Relaxed structures: CuInSe2

Films of CuInSe2 with (110) faces were cut to different thicknesses. Each has the bulk's composition, and bare surfaces. The in-plane lattice was held at the bulk's, and all atoms relaxed.

The (110) surface of CuInSe2 (I-42d), 8.1 Å film, relaxed in r2SCAN (VASP):
16
Lattice="7.135 0.0033 0 -2.4166 6.7133 0 0 0 19.3842" pbc="T T F"
Se 2.237 5.732 6.349
Se 0.073 2.559 6.51
In 6.745 0.108 7.195
Cu 2.108 3.575 7.196
Cu 1.465 6.58 8.442
Se 3.582 2.346 8.565
In -1.136 3.359 8.669
Se -0.977 5.963 8.833
Se 2.59 5.964 10.551
In 2.432 3.361 10.715
Se 0.015 2.344 10.819
Cu -2.102 6.578 10.942
In 3.178 0.106 12.189
Cu 5.675 3.576 12.188
Se 3.64 2.56 12.875
Se -1.33 5.73 13.036

The (110) surface of CuInSe2 (I-42d), 8.1 Å film, relaxed in PBEsol (VASP):
16
Lattice="7.0935 0.0004 0 -2.4053 6.6733 0 0 0 19.3842" pbc="T T F"
Se 2.203 5.686 6.368
Se 0.074 2.548 6.524
In 6.686 0.108 7.249
Cu 2.086 3.546 7.223
Cu 1.46 6.541 8.457
Se 3.562 2.312 8.552
In -1.123 3.344 8.689
Se -0.945 5.945 8.857
Se 2.602 5.946 10.527
In 2.424 3.344 10.695
Se 0.016 2.312 10.832
Cu -2.087 6.541 10.927
In 3.139 0.108 12.135
Cu 5.633 3.546 12.162
Se 3.621 2.549 12.86
Se -1.344 5.685 13.016
